Crystal record: BaGa2P2O7 (R32)

This crystal was built from BaGa2B2O7 (R32) by replacing B by P.

We optimised the atoms and lattice with plane-wave HSE06 in VASP, keeping the symmetry. For comparison we relaxed it with r2SCAN (VASP) and the machine-learned potential SevenNet-l3i5.

Computing times, on virtual CPUs of a shared Intel Xeon server
Method | k-points | One run
HSE06 (VASP) | 3×3×3 | 3.9 min on 16 CPUs
r2SCAN (VASP) | 6×6×6 | 4.4 min on 2 CPUs
LAK (VASP) | 6×6×6 | 15 min on 1 CPU
SevenNet-l3i5 | n/a | under 1 s on 1 CPU
One run is the wall time to compute the 12-atom cell from scratch, at fixed geometry with those k-points, plus any analysis of its bands, orbitals and charges, which differs between methods. Semilocal runs correct the energies, forces and stresses of HSE06 (VASP) for a coarse k-mesh, and a single run's time leaves them out.

A machine-learned potential finds that this structure, once disturbed, distorts and gains at least 18 meV per atom. The formation energy's elemental references include orthorhombic P. The HSE06 k-mesh is coarse, which can put its gap about 0.05 eV off. A review of the runs doubts the volume per atom, band gap, harmonic-mean electron mass and formation energy, as the cell's symmetry or starting geometry may have kept it from a lower structure.

The crystal is trigonal (R32). Its primitive cell in POSCAR format:
BaGa2P2O7
1.0
-4.9697 0 0
2.4848 -4.3039 0
2.4848 1.4346 9.549
P O Ga Ba
2 7 2 1
Direct
0.5539 0.2769 0.8308
0.4461 0.7231 0.1692
0 0.5 0.5
0.8173 0.5366 0.7681
0.2316 0.2807 0.7681
0.4874 0.9508 0.7681
0.7684 0.0492 0.2319
0.5126 0.4634 0.2319
0.1827 0.7193 0.2319
0.8791 0.4396 0.3187
0.1209 0.5604 0.6813
0 0 0

At 0 K, SevenNet-l3i5 finds it unstable, with imaginary vibration at the zone centre (down to 33i cm⁻¹).

Property | Method and value
Band gap (eV) | HSE06 gives 4.47, r2SCAN gives 3.73
Formation energy (eV/atom) | HSE06 gives −2.117, r2SCAN gives −2.180, SevenNet-l3i5 gives −1.991
Volume per atom (Å³) | HSE06 gives 17.02, r2SCAN gives 16.97, SevenNet-l3i5 gives 17.73
Harmonic-mean electron mass (m_e) | HSE06 gives 1.664, r2SCAN gives 2.140

In HSE06 the gap is nearly direct; the valence edge is mainly O p and P p; the conduction edge is mainly Ba d and O p. LAK in the program VASP disagrees on the harmonic-mean electron mass, giving 8.384 m_e.